Relaxed structures: NaNbO3

In NaNbO3, a fraction x of the Nb atoms was replaced by Ta. Every composition used one cell of 10 atoms with 2 of these sites, and the atoms and the lattice relaxed.

NaNbO3 (P4/mbm), unstable to distortion according to a learned potential, relaxed in PBE (GPAW):
{"group": "P4/mbm", "cell": {"a": 5.528, "c": 3.976}, "sites": [["Na", "2c", 0, 0.5, 0.5], ["Nb", "2a", 0, 0, 0], ["O", "2b", 0, 0, 0.5], ["O", "4g", 0.2023, 0.2977, 0]]}
